Relaxed structures: CsSe2O6

In CsSe2O6, every Se atom was replaced by S or Te. Each began in the structure of CsSe2O6, and the atoms and the lattice relaxed within its symmetry.

CsSe2O6 (Fd-3m), unstable to distortion according to a learned potential, relaxed in r2SCAN+D4:
{"group": "Fd-3m", "origin": 2, "cell": {"a": 9.778}, "sites": [["Cs", "8a", 0.125, 0.125, 0.125], ["O", "48f", 0.0696, 0.375, 0.875], ["Se", "16d", 0, 0, 0.5]]}

CsS2O6 (Fd-3m), unstable to distortion according to a learned potential, relaxed in PBE:
{"group": "Fd-3m", "origin": 2, "cell": {"a": 9.377}, "sites": [["Cs", "8a", 0.125, 0.125, 0.125], ["O", "48f", 0.0686, 0.375, 0.875], ["S", "16d", 0, 0, 0.5]]}

CsS2O6 (Fd-3m), unstable to distortion according to a learned potential, relaxed in r2SCAN+D4:
{"group": "Fd-3m", "origin": 2, "cell": {"a": 9.235}, "sites": [["Cs", "8a", 0.125, 0.125, 0.125], ["O", "48f", 0.0673, 0.375, 0.875], ["S", "16d", 0, 0, 0.5]]}

CsTe2O6 (Fd-3m), relaxed in r2SCAN+D4:
{"group": "Fd-3m", "origin": 2, "cell": {"a": 10.424}, "sites": [["Cs", "8b", 0.125, 0.125, 0.625], ["O", "48f", 0.067, 0.375, 0.375], ["Te", "16c", 0, 0, 0]]}

CsTe2O6 (Fd-3m), held on the lattice of CsSe2O6, relaxed in r2SCAN:
{"group": "Fd-3m", "origin": 2, "cell": {"a": 9.8}, "sites": [["Cs", "8a", 0.125, 0.125, 0.125], ["O", "48f", 0.077, 0.375, 0.875], ["Te", "16d", 0, 0, 0.5]]}

CsTe2O6 (Fd-3m), held on the lattice of CsSe2O6, relaxed in PBE:
{"group": "Fd-3m", "origin": 2, "cell": {"a": 9.951}, "sites": [["Cs", "8a", 0.125, 0.125, 0.125], ["O", "48f", 0.0775, 0.375, 0.875], ["Te", "16d", 0, 0, 0.5]]}

CsTe2O6 (Fd-3m), held on the lattice of CsSe2O6, relaxed in r2SCAN+D4:
{"group": "Fd-3m", "origin": 2, "cell": {"a": 9.778}, "sites": [["Cs", "8b", 0.125, 0.125, 0.625], ["O", "48f", 0.0774, 0.375, 0.375], ["Te", "16c", 0, 0, 0]]}
